Relaxed structures: Ag2Te

One point defect at a time was put into Ag2Te: Ag vacancy (10-fold site); Ag vacancy (8-fold site); Te vacancy. The perfect cell has 24 atoms. Its lattice was held, and the atoms relaxed.

Ag2Te (P21/c), relaxed in r2SCAN:
{"group": "P2_1/c", "cell": {"a": 8.002, "b": 4.499, "c": 9.055, "beta": 121.91}, "sites": [["Ag", "4e", 0.0321, 0.1194, 0.6585], ["Ag", "4e", 0.3345, 0.6446, 0.8463], ["Te", "4e", 0.2723, 0.147, 0.0311]]}

A neutral Ag vacancy (10-fold site) in Ag2Te (P21/c), 24-atom cell, relaxed in r2SCAN:
23
Lattice="0 -8.9979 0 -8.0016 -4.499 0.0029 4.7832 0 -7.688" pbc="T T T"
Te -1.161 -8.337 -7.453
Te -1.161 -3.842 -7.46
Ag -3.728 -7.314 -6.477
Ag 1.349 -7.343 -6.483
Ag 1.382 -2.901 -6.527
Ag -3.749 -11.861 -6.437
Ag 2.903 -5.087 -5.065
Ag -2.19 -9.728 -4.975
Ag -2.291 -5.145 -5.026
Te 0.4 -1.599 -4.108
Te 0.335 -6.079 -4.044
Te -3.666 -11.957 -3.589
Te -3.533 -7.414 -3.641
Ag -6.177 -12.999 -2.756
Ag -6.117 -8.398 -2.66
Ag -1.035 -3.728 -2.716
Ag -1.1 -8.441 -2.553
Ag -4.49 -10.479 -1.221
Ag 0.575 -6.26 -1.191
Ag -4.577 -6.056 -1.249
Ag 0.5 -1.671 -1.211
Te -1.984 -5.151 -0.28
Te -1.977 -9.622 -0.038

A neutral Ag vacancy (10-fold site) in Ag2Te (P21/c), 24-atom cell, relaxed in PBEsol:
23
Lattice="0 -8.8058 0 -7.8394 -4.4029 0.077 4.7575 0 -7.6343" pbc="T T T"
Te -1.048 -8.192 -7.324
Te -1.064 -3.774 -7.321
Ag -3.568 -7.198 -6.364
Ag 1.415 -7.18 -6.41
Ag 1.433 -2.831 -6.42
Ag -3.587 -11.578 -6.348
Ag -2.236 -5.026 -4.965
Ag 2.875 -4.989 -5.021
Ag -2.111 -9.49 -4.896
Te 0.431 -1.562 -4.071
Te 0.341 -5.977 -4.036
Te -3.547 -11.699 -3.513
Te -3.415 -7.23 -3.543
Ag -0.961 -3.684 -2.677
Ag -6.011 -12.689 -2.62
Ag -5.945 -8.212 -2.567
Ag -1.03 -8.248 -2.492
Ag -4.422 -10.315 -1.167
Ag 0.546 -6.075 -1.202
Ag -4.503 -5.956 -1.187
Ag 0.483 -1.635 -1.195
Te -1.97 -5.011 -0.29
Te -1.953 -9.413 -0.035

A neutral Ag vacancy (8-fold site) in Ag2Te (P21/c), 24-atom cell, relaxed in r2SCAN:
23
Lattice="0 -8.9979 0 -8.0016 -4.499 0.0029 4.7832 0 -7.688" pbc="T T T"
Te -1.199 -8.348 -7.464
Te -1.184 -3.841 -7.448
Ag -3.766 -11.831 -6.473
Ag -3.739 -7.314 -6.485
Ag 1.304 -7.284 -6.47
Ag 1.381 -2.962 -6.487
Ag 2.86 -0.514 -5.092
Ag -2.143 -9.74 -5.016
Ag -2.236 -5.162 -4.966
Ag 2.931 -5.146 -5.011
Te 0.438 -1.594 -4.059
Te 0.29 -6.02 -4.026
Te -3.509 -11.944 -3.608
Te -3.57 -7.458 -3.618
Ag -6.088 -12.856 -2.68
Ag -6.246 -8.408 -2.669
Ag -0.991 -8.33 -2.671
Ag -4.595 -10.578 -1.226
Ag 0.501 -6.198 -1.193
Ag -4.565 -6.067 -1.243
Ag 0.547 -1.638 -1.196
Te -2.026 -9.677 -0.258
Te -2.02 -5.177 -0.212

A neutral Ag vacancy (8-fold site) in Ag2Te (P21/c), 24-atom cell, relaxed in PBEsol:
23
Lattice="0 -8.8058 0 -7.8394 -4.4029 0.077 4.7575 0 -7.6343" pbc="T T T"
Te -1.088 -8.19 -7.326
Te -1.071 -3.779 -7.322
Ag -3.584 -7.182 -6.37
Ag 1.367 -7.116 -6.385
Ag 1.432 -2.862 -6.423
Ag -3.608 -11.585 -6.339
Ag 2.834 -0.536 -5.058
Ag 2.898 -5.023 -4.97
Ag -2.084 -9.508 -4.938
Ag -2.162 -5.041 -4.93
Te 0.312 -5.895 -3.997
Te 0.445 -1.591 -4.022
Te -3.369 -11.685 -3.493
Te -3.45 -7.27 -3.517
Ag -5.916 -12.586 -2.597
Ag -6.079 -8.224 -2.554
Ag -0.922 -8.174 -2.626
Ag -4.511 -10.362 -1.191
Ag 0.487 -6.07 -1.179
Ag -4.489 -5.963 -1.186
Ag 0.517 -1.596 -1.182
Te -2.004 -9.432 -0.256
Te -1.981 -5.044 -0.22
